Computed properties of In3AlGaP3As2 (Cm)

This crystal was derived from In3Ga2P3As2 (Cm; itself made from InP by substitution) by replacing 50% of the Ga by Al in an ordered pattern.

We optimised the atoms and lattice with plane-wave PBE in VASP, keeping the symmetry. We then ran the hybrid HSE06@PBE (GPAW) on the result. For comparison we relaxed it with the machine-learned potential PET-MAD-S 1.6.

Computing times, on virtual CPUs of a shared server
Method | k-points | One run
PBE (VASP) | 6×6×6 | not given
mBJ (VASP) | 6×6×6 | not given
HSE06@PBE (GPAW) | 3×3×3 | 9.9 min on 2 CPUs
PET-MAD-S 1.6 | n/a | under 1 s on 1 CPU
One run is the wall time to compute the 10-atom cell from scratch, at fixed geometry with those k-points, plus any analysis of its bands, orbitals and charges, which differs between methods.

The formation energy's elemental references include orthorhombic P.

Monoclinic, Cm (No. 8), with a = 13.750 Å, b = 4.144 Å, c = 10.173 Å, β = 119.6°
P 2a (0.7909, 0, 0.4507), 2a (0.4139, 0, 0.8705), 2a (0.1905, 0, 0.0463)
Al 2a (0.0029, 0, 0.9995)
Ga 2a (0.6007, 0, 0.3923)
As 2a (0.0047, 0, 0.2461), 2a (0.5989, 0, 0.6350)
In 2a (0.2067, 0, 0.8046), 2a (0.7955, 0, 0.2005), 2a (0.3954, 0, 0.6046)

Property | Method and value
Band gap (eV) | PBE gives 0.51, HSE06@PBE gives 1.20
Formation energy (eV/atom) | PBE gives −0.320, PET-MAD-S 1.6 gives −0.448
Volume per atom (Å³) | PBE gives 25.21, PET-MAD-S 1.6 gives 24.49
Bulk modulus (GPa) | PET-MAD-S 1.6 gives 65
Harmonic-mean electron mass (m_e) | PBE gives 0.048

In PBE the gap is direct; the valence edge is mainly As p and P p. The tight-binding model GFN1-xTB has no result, as it failed a test of convergence.

At 0 K, PET-MAD-S 1.6 finds no imaginary vibration in a supercell of 80 atoms. Its PBE energy of mixing from In3Ga2P3As2 and In3Al2P3As2 in the Cm structure is −3 meV/atom.